NaVF5 (Pnma)

The starting structure is that of LiVF5 (Pnma), with Li replaced by Na.

Method
VASP relaxed the atoms and the lattice in PBE+U, with PBE PAW potentials (F, Na_pv, V_pv), a 520 eV cutoff, Gaussian smearing of 0.05 eV, U = 3.25 eV on V d and 4×3×3 k-points along the computed cell's own vectors. r2SCAN was run once at that geometry, with no U, from the same starting spins. The spins are collinear and spin–orbit coupling is left out, so no moment has an orbital part. An atom's moment is the part within a sphere round it, so the atoms' moments needn't add up to the cell's. In a test, such moments on V to Ni lay typically 0.2 to 0.4 μB from measured ordered moments. In a test, a search of spin orders like the one below ended with antiparallel spins for three in four known antiferromagnets, and with parallel ones for seven in eight ferromagnets.

Computing times, on virtual CPUs of a shared server
Method | k-points | Work | Runs | Total CPU time
PBE+U (VASP) | 4×3×3 | 1 cell of 28 atoms, relaxed | 5 | 2.9 h
r2SCAN (VASP) | 4×3×3 | 1 cell of 28 atoms, fixed geometry | 1 | 76 min
A total includes any relaxation, mostly from another method's geometry, and further runs for band edges, spin states, other properties or references, whose cells and meshes can differ.

The PBE+U formation energy is against the pure elements, each relaxed by the same method but with no U on V. It includes the fitted corrections of Wang et al. (2021) that the Materials Project uses: −0.462 eV for each F and −1.700 eV for each V. In a test on known compounds, such values lay typically 0.05 eV per atom from measured enthalpies, and over 0.18 in one case of ten. It doesn't show whether the crystal is stable against other compounds.

Structure
The crystal is orthorhombic (Pnma). Its 28-atom cell in POSCAR format:
NaVF5
1.0
6.4481 0 0
0 8.2407 0
0 0 7.9195
F Na V
20 4 4
Direct
0.9948 0.25 0.0047
0.874 0.75 0.3953
0.9186 0.25 0.3211
0.7829 0.9661 0.6411
0.7829 0.5339 0.6411
0.7171 0.0339 0.1411
0.7171 0.4661 0.1411
0.5814 0.75 0.8211
0.626 0.25 0.8953
0.5052 0.75 0.5047
0.4948 0.25 0.4953
0.374 0.75 0.1047
0.4186 0.25 0.1789
0.2829 0.5339 0.8589
0.2829 0.9661 0.8589
0.2171 0.0339 0.3589
0.2171 0.4661 0.3589
0.0814 0.75 0.6789
0.126 0.25 0.6047
0.0052 0.75 0.9953
0.7865 0.25 0.6355
0.7135 0.75 0.1355
0.2865 0.25 0.8645
0.2135 0.75 0.3645
0.7567 0.75 0.6124
0.7433 0.25 0.1124
0.2567 0.75 0.8876
0.2433 0.25 0.3876

Spin moments in μB, in the same order of atoms:
PBE+U: 0.01 0.01 0.00 −0.03 −0.03 −0.03 −0.03 0.00 0.01 0.01 0.01 0.01 0.00 −0.03 −0.03 −0.03 −0.03 0.00 0.01 0.01 0.00 0.00 0.00 0.00 1.00 1.00 1.00 1.00
r2SCAN: 0.01 0.01 0.01 −0.03 −0.03 −0.03 −0.03 0.01 0.01 0.01 0.01 0.01 0.01 −0.03 −0.03 −0.03 −0.03 0.01 0.01 0.01 0.00 0.00 0.00 0.00 0.98 0.98 0.98 0.98

Results
Net spin moment of the 28-atom cell: PBE+U gives 4.00 μB, r2SCAN gives 4.01 μB
Formation energy: PBE+U gives −3.090 eV/atom
Volume: PBE+U gives 15.03 Å³ per atom

In PBE+U the state given has parallel spins, and a gap at the computed k-points. Its spins started with sizes of 3 μB on V. The crystal was first relaxed from a start with parallel spins, and two other patterns of signs were then tried at that geometry. The first state is the one given. The nearest other had antiparallel spins that cancel, and lay within 1 meV per atom of V of it, above or below. So small a difference leaves the true order open. The relaxation kept the symmetry of the atoms and their starting spins. Any distortions of under 0.02 Å were then averaged out.